Crystal record: Ca2HgSb (Fm-3m)

The starting structure is that of Ca2HgBi (Fm-3m), with Bi replaced by Sb.

How was it computed?
We optimised the atoms and lattice with plane-wave PBEsol in VASP, keeping the symmetry. For comparison we relaxed it with the machine-learned potential PET-OMat-S.

Computing times, on virtual CPUs of a shared server
Method | k-points | One run
PBEsol (VASP) | 9×9×9 | 67 s on 1 CPU
LAK (VASP) | 9×9×9 | 10 min on 1 CPU
PET-OMat-S | n/a | under 1 s on 1 CPU
One run is the wall time to compute the 4-atom cell from scratch, at fixed geometry with those k-points, plus any analysis of its bands, orbitals and charges, which differs between methods.

A machine-learned potential finds that this structure, once disturbed, distorts and gains at least 5 meV per atom. The density of states is a broadened average over interpolated bands, and can be 20% or more from the value at the Fermi level itself. The Fermi velocity is from interpolated bands, which at times puts it 10 to 20% too low.

Where are the atoms?
{"space_group": "Fm-3m (No. 225)", "abc_angstrom": [7.553, 7.553, 7.553], "angles": [90, 90, 90], "sites": [["Ca", "8c", 0.25, 0.25, 0.25], ["Sb", "4b", 0, 0, 0.5], ["Hg", "4a", 0, 0, 0]]}

What does the calculation predict?
Formation energy (eV/atom): PBEsol gives −0.780, PET-OMat-S gives −0.728
Volume per atom (Å³): PBEsol gives 26.93, PET-OMat-S gives 28.22
Bulk modulus (GPa): PBEsol gives 41
Density of states at E_F (states/eV per atom): PBEsol gives 0.75
Shear modulus (GPa): PBEsol gives 14
Debye temperature from elasticity (K): PBEsol gives 166
Highest phonon at Γ (cm⁻¹): PBEsol gives 165, PET-OMat-S gives 148
Mean Fermi velocity (10⁵ m/s): PBEsol gives 5.7

It has no band gap in PBEsol, and the states at the Fermi level are mainly Ca d and Hg p.

What is known of its stability?
At 0 K, PBEsol finds no imaginary vibration at the zone centre, though PET-OMat-S finds almost no stiffness against one strain.